Relaxed structures: MgTiIrAl

In MgTiIrAl, every Al atom was replaced by Ga, In or Tl. Each began in the structure of MgTiIrAl, and the atoms and the lattice relaxed within its symmetry.

MgTiIrAl (F-43m), relaxed in SCAN+rVV10 (VASP):
{"group": "F-43m", "cell": {"a": 6.174}, "sites": [["Al", "4d", 0.25, 0.25, 0.75], ["Ir", "4b", 0, 0, 0.5], ["Mg", "4a", 0, 0, 0], ["Ti", "4c", 0.25, 0.25, 0.25]]}

MgTiIrGa (F-43m), relaxed in LDA (ABINIT):
{"group": "F-43m", "cell": {"a": 6.12}, "sites": [["Ga", "4d", 0.25, 0.25, 0.75], ["Ir", "4b", 0, 0, 0.5], ["Mg", "4a", 0, 0, 0], ["Ti", "4c", 0.25, 0.25, 0.25]]}

MgTiIrGa (F-43m), relaxed in SCAN+rVV10 (VASP):
{"group": "F-43m", "cell": {"a": 6.149}, "sites": [["Ga", "4d", 0.25, 0.25, 0.75], ["Ir", "4b", 0, 0, 0.5], ["Mg", "4a", 0, 0, 0], ["Ti", "4c", 0.25, 0.25, 0.25]]}

MgTiIrIn (F-43m), relaxed in r2SCAN (VASP):
{"group": "F-43m", "cell": {"a": 6.426}, "sites": [["In", "4d", 0.25, 0.25, 0.75], ["Ir", "4b", 0, 0, 0.5], ["Mg", "4a", 0, 0, 0], ["Ti", "4c", 0.25, 0.25, 0.25]]}

MgTiIrIn (F-43m), relaxed in LDA (ABINIT):
{"group": "F-43m", "cell": {"a": 6.331}, "sites": [["In", "4d", 0.25, 0.25, 0.75], ["Ir", "4b", 0, 0, 0.5], ["Mg", "4a", 0, 0, 0], ["Ti", "4c", 0.25, 0.25, 0.25]]}

MgTiIrIn (F-43m), relaxed in SCAN+rVV10 (VASP):
{"group": "F-43m", "cell": {"a": 6.363}, "sites": [["In", "4d", 0.25, 0.25, 0.75], ["Ir", "4b", 0, 0, 0.5], ["Mg", "4a", 0, 0, 0], ["Ti", "4c", 0.25, 0.25, 0.25]]}

MgTiIrTl (F-43m), unstable to distortion according to a learned potential, relaxed in PBEsol (VASP):
{"group": "F-43m", "cell": {"a": 6.446}, "sites": [["Ir", "4b", 0, 0, 0.5], ["Mg", "4a", 0, 0, 0], ["Ti", "4c", 0.25, 0.25, 0.25], ["Tl", "4d", 0.25, 0.25, 0.75]]}

MgTiIrTl (F-43m), unstable to distortion according to a learned potential, relaxed in LDA (ABINIT):
{"group": "F-43m", "cell": {"a": 6.388}, "sites": [["Ir", "4b", 0, 0, 0.5], ["Mg", "4a", 0, 0, 0], ["Ti", "4c", 0.25, 0.25, 0.25], ["Tl", "4d", 0.25, 0.25, 0.75]]}

MgTiIrTl (F-43m), unstable to distortion according to a learned potential, relaxed in SCAN+rVV10 (VASP):
{"group": "F-43m", "cell": {"a": 6.407}, "sites": [["Ir", "4b", 0, 0, 0.5], ["Mg", "4a", 0, 0, 0], ["Ti", "4c", 0.25, 0.25, 0.25], ["Tl", "4d", 0.25, 0.25, 0.75]]}

MgTiIrGa (F-43m), held on the lattice of MgTiIrAl, relaxed in r2SCAN (VASP):
{"group": "F-43m", "cell": {"a": 6.214}, "sites": [["Ga", "4d", 0.25, 0.25, 0.75], ["Ir", "4b", 0, 0, 0.5], ["Mg", "4a", 0, 0, 0], ["Ti", "4c", 0.25, 0.25, 0.25]]}

MgTiIrGa (F-43m), held on the lattice of MgTiIrAl, relaxed in PBEsol (VASP):
{"group": "F-43m", "cell": {"a": 6.193}, "sites": [["Ga", "4d", 0.25, 0.25, 0.75], ["Ir", "4b", 0, 0, 0.5], ["Mg", "4a", 0, 0, 0], ["Ti", "4c", 0.25, 0.25, 0.25]]}

MgTiIrGa (F-43m), held on the lattice of MgTiIrAl, relaxed in LDA (ABINIT):
{"group": "F-43m", "cell": {"a": 6.137}, "sites": [["Ga", "4d", 0.25, 0.25, 0.75], ["Ir", "4b", 0, 0, 0.5], ["Mg", "4a", 0, 0, 0], ["Ti", "4c", 0.25, 0.25, 0.25]]}

MgTiIrGa (F-43m), held on the lattice of MgTiIrAl, relaxed in SCAN+rVV10 (VASP):
{"group": "F-43m", "cell": {"a": 6.174}, "sites": [["Ga", "4d", 0.25, 0.25, 0.75], ["Ir", "4b", 0, 0, 0.5], ["Mg", "4a", 0, 0, 0], ["Ti", "4c", 0.25, 0.25, 0.25]]}
